Relaxed structures: ZrTiSi4

In ZrTiSi4, every Zr atom was replaced by Nb, Hf or Ta. Each began in the structure of ZrTiSi4, and the atoms and the lattice relaxed within its symmetry.

TaTiSi4 (Amm2), held on the lattice of ZrTiSi4, relaxed in PBEsol (VASP):
{"group": "Amm2", "cell": {"a": 3.608, "b": 3.594, "c": 14.01}, "sites": [["Si", "2a", 0, 0, 0.4458], ["Si", "2a", 0, 0, 0.7471], ["Si", "2b", 0.5, 0, 0.2469], ["Si", "2b", 0.5, 0, 0.5629], ["Ta", "2b", 0.5, 0, 0.8918], ["Ti", "2a", 0, 0, 0.1056]]}
